Relaxed structures: CSi7

In CSi7, one C atom in 4 was replaced by N or P. All runs used one cell of 32 atoms, in which the atoms and the lattice relaxed.

CSi7 (P-4m2), relaxed in PBE (CP2K):
{"group": "P-4m2", "cell": {"a": 3.662, "c": 10.472}, "sites": [["C", "1a", 0, 0, 0], ["Si", "1d", 0, 0, 0.5], ["Si", "2f", 0.5, 0.5, 0.2301], ["Si", "2g", 0, 0.5, 0.3647], ["Si", "2g", 0, 0.5, 0.9055]]}

N substituting for C in CSi7 (P-4m2), 1 in 4, relaxed in r2SCAN (VASP):
{"group": "I-4m2", "cell": {"a": 7.329, "c": 20.641}, "sites": [["C", "2b", 0, 0, 0.5], ["C", "4f", 0, 0.5, 0.0008], ["N", "2a", 0, 0, 0], ["Si", "2c", 0, 0.5, 0.25], ["Si", "2d", 0, 0.5, 0.75], ["Si", "4e", 0, 0, 0.2515], ["Si", "8i", 0, 0.2483, 0.1826], ["Si", "8i", 0, 0.2499, 0.4522], ["Si", "8i", 0, 0.2522, 0.6812], ["Si", "8i", 0, 0.2539, 0.9549], ["Si", "16j", 0.2478, 0.2483, 0.8858]]}

N substituting for C in CSi7 (P-4m2), 1 in 4, relaxed in PBEsol (VASP):
{"group": "I-4m2", "cell": {"a": 7.322, "c": 20.56}, "sites": [["C", "2b", 0, 0, 0.5], ["C", "4f", 0, 0.5, 0.0009], ["N", "2a", 0, 0, 0], ["Si", "2c", 0, 0.5, 0.25], ["Si", "2d", 0, 0.5, 0.75], ["Si", "4e", 0, 0, 0.2521], ["Si", "8i", 0, 0.2478, 0.1826], ["Si", "8i", 0, 0.25, 0.4531], ["Si", "8i", 0, 0.2528, 0.9563], ["Si", "8i", 0, 0.253, 0.6805], ["Si", "16j", 0.2474, 0.2476, 0.8865]]}

P substituting for C in CSi7 (P-4m2), 1 in 4, relaxed in r2SCAN (VASP):
{"group": "I-4m2", "cell": {"a": 7.43, "c": 20.741}, "sites": [["C", "2b", 0, 0, 0.5], ["C", "4f", 0, 0.5, 0.5008], ["P", "2a", 0, 0, 0], ["Si", "2c", 0, 0.5, 0.25], ["Si", "2d", 0, 0.5, 0.75], ["Si", "4e", 0, 0, 0.246], ["Si", "8i", 0, 0.2443, 0.6851], ["Si", "8i", 0, 0.2449, 0.4542], ["Si", "8i", 0, 0.2519, 0.1807], ["Si", "8i", 0, 0.2839, 0.946], ["Si", "16j", 0.2433, 0.2453, 0.3839]]}

P substituting for C in CSi7 (P-4m2), 1 in 4, relaxed in PBEsol (VASP):
{"group": "I-4m2", "cell": {"a": 7.422, "c": 20.68}, "sites": [["C", "2b", 0, 0, 0.5], ["C", "4f", 0, 0.5, 0.5006], ["P", "2a", 0, 0, 0], ["Si", "2c", 0, 0.5, 0.25], ["Si", "2d", 0, 0.5, 0.75], ["Si", "4e", 0, 0, 0.2455], ["Si", "8i", 0, 0.2437, 0.6851], ["Si", "8i", 0, 0.2454, 0.4555], ["Si", "8i", 0, 0.2524, 0.1802], ["Si", "8i", 0, 0.2846, 0.9461], ["Si", "16j", 0.2421, 0.245, 0.3844]]}

P substituting for C in CSi7 (P-4m2), 1 in 4, relaxed in PBE (CP2K):
{"group": "I-4m2", "cell": {"a": 7.459, "c": 20.827}, "sites": [["C", "2b", 0, 0, 0.5], ["C", "4f", 0, 0.5, 0.5008], ["P", "2a", 0, 0, 0], ["Si", "2c", 0, 0.5, 0.25], ["Si", "2d", 0, 0.5, 0.75], ["Si", "4e", 0, 0, 0.2459], ["Si", "8i", 0, 0.2441, 0.6852], ["Si", "8i", 0, 0.2451, 0.4543], ["Si", "8i", 0, 0.2519, 0.1806], ["Si", "8i", 0, 0.2844, 0.9461], ["Si", "16j", 0.2433, 0.2451, 0.3839]]}
